Crystal record: LiNbOH3 (P-1)

The starting structure is that of LiVOF3 (P-1), with F replaced by H and V replaced by Nb.

Method
PBE: plane-wave DFT, gave the structure
SevenNet-l3i5: machine-learned potential, relaxed for itself

Computing times, on virtual CPUs of a shared Intel Xeon (Granite Rapids) server
Method | k-points | One run
PBE | 7×7×6 | 62 s on 1 CPU
r2SCAN | 7×7×6 | 4.3 min on 1 CPU
SevenNet-l3i5 | n/a | under 1 s on 1 CPU
One run is the wall time to compute the 12-atom cell from scratch, at fixed geometry with those k-points, plus any analysis of its bands, orbitals and charges, which differs between methods.

A machine-learned potential finds that this structure, once disturbed, distorts and gains at least 125 meV per atom. The density of states is a broadened average over interpolated bands, and can be 20% or more from the value at the Fermi level itself.

Properties
Property | Method and value
Formation energy (eV/atom) | PBE gives −0.624, SevenNet-l3i5 gives −0.631
Volume per atom (Å³) | PBE gives 10.38, SevenNet-l3i5 gives 10.53
Bulk modulus (GPa) | SevenNet-l3i5 gives 60
Density of states within 0.4 eV of E_F (states/eV per atom) | PBE gives 0.16

It has no band gap in PBE, and the states at the Fermi level are mainly Nb d.

Stability
At 0 K, SevenNet-l3i5 finds no imaginary vibration at the zone centre.

Structure
The crystal is triclinic (P-1). Its primitive cell in fractional coordinates:
a, b, c = 4.663, 5.118, 5.606 Å; α, β, γ = 70.44°, 93.24°, 99.03°
H 0.7399 0.8325 0.7954
H 0.2601 0.1675 0.2046
H 0.3382 0.6349 0.6685
H 0.6618 0.3651 0.3315
H 0.1631 0.148 0.6689
H 0.8369 0.852 0.3311
Li 0 0.5 0.5
Li 0.5 0 0.5
O 0.7599 0.2971 0.8958
O 0.2401 0.7029 0.1042
Nb 0 0 0
Nb 0.5 0.5 0